Sb2SSe2 (R-3m)

The starting structure is a calculated one from the Alexandria database (agm002183439).

Structure relaxed by HSE06+D3 in the program VASP. Relaxed separately: r2SCAN+D3(BJ) (VASP) and the machine-learned potential PET-OMat-S+D3(BJ).

Computing times, on virtual CPUs of a shared Intel Xeon server
Method | k-points | One run
HSE06+D3 (VASP) | 6×6×6 | 5.8 min on 16 CPUs
r2SCAN+D3(BJ) (VASP) | 8×8×8 | 2.2 min on 1 CPU
TASK (VASP) | 8×8×8 | 1.9 min on 1 CPU
r2SCAN+D4 (VASP) | 8×8×8 | 3 min on 1 CPU
HSEsol (VASP) | 4×4×4 | 1.9 min on 4 CPUs
PET-OMat-S+D3(BJ) | n/a | under 1 s on 1 CPU
One run is the wall time to compute the 5-atom cell from scratch, at fixed geometry with those k-points, plus any analysis of its bands, orbitals and charges, which differs between methods. Semilocal runs correct the energies, forces and stresses of HSE06+D3 (VASP) for a coarse k-mesh, and a single run's time leaves them out.

Spin-orbit coupling is left out of the properties listed below, though the crystal holds Sb. The formation energy's elemental references include the S8 molecule. HSE06+D3 (VASP): In tests on layered crystals, this functional mostly had a layer's own lattice within 1%, but put the layers 2 to 3% too far apart.

The crystal is trigonal (R-3m). Its primitive cell in JSON:
{"lattice_angstrom": [[1.9812, 3.4315, 0.0], [-1.9812, 3.4315, 0.0], [0.0, -2.2876, 9.5834]], "species": ["S", "Se", "Se", "Sb", "Sb"], "fractional": [[0.0, 0.0, 0.0], [0.2185, 0.2185, 0.6556], [0.7815, 0.7815, 0.3444], [0.3942, 0.3942, 0.1826], [0.6058, 0.6058, 0.8174]]}

Property | Method and value
Band gap (eV) | HSE06+D3 gives 0.38, r2SCAN+D3(BJ) gives 0.12
Formation energy (eV/atom) | r2SCAN+D3(BJ) gives −0.298, PET-OMat-S+D3(BJ) gives −0.310
Volume per atom (Å³) | HSE06+D3 gives 26.06, r2SCAN+D3(BJ) gives 25.99, PET-OMat-S+D3(BJ) gives 25.59
Bulk modulus (GPa) | PET-OMat-S+D3(BJ) gives 37

In HSE06+D3 the valence edge is mainly Se p and Sb s; the conduction edge is mainly Sb p. TASK in the program VASP disagrees on the band gap, giving 0.63 eV.

A sample of this composition has been made, with a cell that fits Pnma (Moustafa et al., 2009).

At 0 K, rev-vdW-DF2 in the program VASP finds no imaginary vibration at the zone centre.